Magnetic moments of Eu4CoSn (F-43m)

The starting structure is that of Pr4PtCd (F-43m), with Pr replaced by Eu, Pt replaced by Co, and Cd replaced by Sn.

Method
VASP relaxed the atoms and the lattice in PBE+U, with PBE PAW potentials (Co, Sn_d, Eu), a 520 eV cutoff, Gaussian smearing of 0.1 eV, U = 6 eV on Eu f and 3×3×3 k-points along the computed cell's own vectors. The spins are collinear and spin–orbit coupling is left out, so no moment has an orbital part. An atom's moment is the part within a sphere round it, so the atoms' moments needn't add up to the cell's. In a test, such moments on V to Ni lay typically 0.2 to 0.4 μB from measured ordered moments.

Computing times, on virtual CPUs of a shared server
Method | k-points | Work | Runs | Total CPU time
PBE+U (VASP) | 3×3×3 | 1 cell of 24 atoms, relaxed | 3 | 52 h
A total includes any relaxation, mostly from another method's geometry, and further runs for band edges, spin states, other properties or references, whose cells and meshes can differ.

The PBE+U formation energy is against the pure elements, each relaxed by the same method, and has no fitted corrections. In a test on known compounds, such values lay typically 0.05 eV per atom from measured enthalpies, and over 0.18 in one case of ten. It doesn't show whether the crystal is stable against other compounds.

Structure
The crystal is cubic, F-43m (No. 216), with a = 14.512 Å. These and the sites are of the conventional cell, and the computed one has 24 atoms.

Element | Site | Position | Spin moment in PBE+U (μB)
Co | 16e | 0.1137, 0.1137, 0.1137 | −1.12
Sn | 16e | 0.1696, 0.1696, 0.6696 | 0.02
Eu | 16e | 0.0982, 0.0982, 0.9018 | 6.83
Eu | 24g | 0.0551, 1/4, 1/4 | 6.85
Eu | 24f | 0, 0, 0.3043 | 6.86

Results
Net spin moment of the 24-atom cell: PBE+U gives 116.73 μB
Formation energy: PBE+U gives −0.103 eV/atom
Volume: PBE+U gives 31.84 Å³ per atom

In PBE+U the state given has antiparallel spins that don't cancel, and no gap or one of under 0.1 eV. Its spins started with sizes of 2.5 μB on Co and 7 μB on Eu. The crystal was first relaxed from a start with the spin of Eu opposed to those of the 3d metals, and one other pattern of signs was then tried at that geometry. That ended with much the same moments as the first. An order that wasn't tried may lie lower. The relaxation kept the symmetry of the atoms and their starting spins. Any distortions of under 0.02 Å were then averaged out.